Orthorhombic ZnScGaO4 from first principles

This crystal was derived from ZnGa2O4 (Fd-3m) by replacing 50% of the Ga by Sc in an ordered pattern.

How was it computed?
The geometry is from PBE (420 eV cutoff) under symmetry constraints. Single-point runs followed with the hybrid HSEsol. Values from the machine-learned potential MACE-MPA-0+D3(BJ) follow a separate relaxation.

Computing times, on virtual CPUs of a shared Intel Xeon (Granite Rapids) server
Method | k-points | One run
PBE | 5×5×5 | 70 s on 1 CPU
r2SCAN+D3(BJ) | 5×5×5 | 36 s on 1 CPU
HSEsol | 3×3×3 | 4.7 min on 1 CPU
MACE-MPA-0+D3(BJ) | n/a | under 1 s on 1 CPU
One run is the wall time to compute the 14-atom cell from scratch, at fixed geometry with those k-points, plus any analysis of its bands, orbitals and charges, which differs between methods.

Where are the atoms?
data_ZnScGaO4
_symmetry_space_group_name_H-M 'Imma'
_symmetry_Int_Tables_number 74
_cell_length_a 6.043
_cell_length_b 6.179
_cell_length_c 8.615
_cell_angle_alpha 90
_cell_angle_beta 90
_cell_angle_gamma 90
loop_
_atom_site_label
_atom_site_fract_x
_atom_site_fract_y
_atom_site_fract_z
O1 0 0.0272 0.2538
O2 0.2665 0.25 0.0138
Zn1 0 0.75 0.1217
Sc1 0 0 0.5
Ga1 0.25 0.25 0.25

What does the calculation predict?
Property | Method and value
Band gap (eV) | PBE gives 2.57, HSEsol gives 4.16
Formation energy (eV/atom) | PBE gives −2.296, MACE-MPA-0+D3(BJ) gives −2.523
Volume per atom (Å³) | PBE gives 11.49, MACE-MPA-0+D3(BJ) gives 11.36
Bulk modulus (GPa) | PBE gives 154, MACE-MPA-0+D3(BJ) gives 174

In PBE the gap is nearly direct; the valence edge is mainly O p; the conduction edge is mainly O s, Zn s and Ga s.

What has been measured?
A sample of this composition has been made, with a cell that fits R-3m (quoted by Murat et al., 2011).

What is known of its stability?
At 0 K, PBE finds no imaginary vibration at the zone centre. Its PBE energy of mixing from ZnGa2O4 and ZnSc2O4 in the Fd-3m structure is +31 meV/atom.